Relaxed structures: FeCo3Ni3Ge

A uniaxial stress strained FeCo3Ni3Ge along [100]. Positive strain is tensile. The atoms and the rest of the lattice relaxed, so that the only stress is the imposed one.

FeCo3Ni3Ge (P4mm), -1.2% uniaxial strain along [100], spin-polarized, relaxed in PBEsol:
{"group": "Pmm2", "cell": {"a": 3.474, "b": 3.531, "c": 6.987}, "sites": [["Co", "1b", 0, 0.5, 0.7439], ["Co", "1c", 0.5, 0, 0.7447], ["Co", "1d", 0.5, 0.5, 0.5014], ["Fe", "1a", 0, 0, 0.5041], ["Ge", "1a", 0, 0, 0.9986], ["Ni", "1b", 0, 0.5, 0.2548], ["Ni", "1c", 0.5, 0, 0.2541], ["Ni", "1d", 0.5, 0.5, 0.9985]]}

FeCo3Ni3Ge (P4mm), -2.4% uniaxial strain along [100], spin-polarized, relaxed in PBEsol:
{"group": "Pmm2", "cell": {"a": 3.431, "b": 3.547, "c": 7.025}, "sites": [["Co", "1b", 0, 0.5, 0.7435], ["Co", "1c", 0.5, 0, 0.7452], ["Co", "1d", 0.5, 0.5, 0.5011], ["Fe", "1a", 0, 0, 0.5041], ["Ge", "1a", 0, 0, 0.9987], ["Ni", "1b", 0, 0.5, 0.2552], ["Ni", "1c", 0.5, 0, 0.2537], ["Ni", "1d", 0.5, 0.5, 0.9986]]}

FeCo3Ni3Ge (P4mm), -3.6% uniaxial strain along [100], spin-polarized, relaxed in PBEsol:
{"group": "Pmm2", "cell": {"a": 3.389, "b": 3.564, "c": 7.067}, "sites": [["Co", "1b", 0, 0.5, 0.7431], ["Co", "1c", 0.5, 0, 0.7457], ["Co", "1d", 0.5, 0.5, 0.5008], ["Fe", "1a", 0, 0, 0.504], ["Ge", "1a", 0, 0, 0.999], ["Ni", "1b", 0, 0.5, 0.2555], ["Ni", "1c", 0.5, 0, 0.2534], ["Ni", "1d", 0.5, 0.5, 0.9986]]}

FeCo3Ni3Ge (P4mm), -3.6% uniaxial strain along [100], other dimensions held, spin-polarized, relaxed in PBEsol:
{"group": "Pmm2", "cell": {"a": 3.389, "b": 3.516, "c": 6.95}, "sites": [["Co", "1b", 0, 0.5, 0.7436], ["Co", "1c", 0.5, 0, 0.7454], ["Co", "1d", 0.5, 0.5, 0.501], ["Fe", "1a", 0, 0, 0.5044], ["Ge", "1a", 0, 0, 0.9985], ["Ni", "1b", 0, 0.5, 0.2549], ["Ni", "1c", 0.5, 0, 0.2535], ["Ni", "1d", 0.5, 0.5, 0.9987]]}
